Crystal record: H2TiWO6 (R3)

The starting structure is that of LiNbO3 (R3c), with Li replaced by H and Nb replaced by equal parts of Ti and W in one ordered arrangement.

PBEsol: plane-wave DFT (VASP), gave the structure
PET-OMAD-S: machine-learned potential, relaxed for itself
r2SCAN: meta-GGA DFT (VASP), at the PBEsol geometry

Computing times, on virtual CPUs of a shared server
Method | k-points | One run
PBEsol (VASP) | 6×6×6 | 2.8 min on 1 CPU
r2SCAN (VASP) | 6×6×6 | 5.7 min on 2 CPUs
PET-OMAD-S | n/a | under 1 s on 1 CPU
One run is the wall time to compute the 10-atom cell from scratch, at fixed geometry with those k-points, plus any analysis of its bands, orbitals and charges, which differs between methods.

A machine-learned potential finds that this structure, once disturbed, distorts and gains at least 251 meV per atom. Spin-orbit coupling is left out of the properties listed below, though the crystal holds W. In PBEsol, the valence edge lies off the points of symmetry and was only roughly located, which at times puts the hole mass 10% or more off.

The crystal is trigonal (R3). Its primitive cell in extended XYZ format, in Å:
10
Lattice="2.2916 1.3231 4.6432 -2.2916 1.3231 4.6432 0 -2.6461 4.6432" pbc="T T T"
H 0 0 10.512
H 0 0 3.524
O -0.711 -1.39 8.153
O -0.848 1.311 8.153
O 1.559 0.079 8.153
O 0.84 -1.304 5.871
O 0.709 1.379 5.871
O -1.549 -0.076 5.871
Ti 0 0 0.226
W 0 0 7.137

Ti has 6 O at 1.87 to 2.09 Å; H has 3 O at 1.44 to 1.45 Å; W has 6 O at 1.86 to 2.00 Å.

Property | Method and value
Band gap (eV) | PBEsol gives 1.86, r2SCAN gives 2.24
Formation energy (eV/atom) | PBEsol gives −1.896
Volume per atom (Å³) | PBEsol gives 8.45, PET-OMAD-S gives 8.34
Harmonic-mean electron mass (m_e) | PBEsol gives 0.731
Harmonic-mean hole mass (m_e) | PBEsol gives 0.97

In PBEsol the gap is indirect; the valence edge is mainly O p; the conduction edge is mainly W d and Ti d.

At 0 K, PET-OMAD-S finds it unstable, with imaginary vibration at the zone centre (down to 1410i cm⁻¹).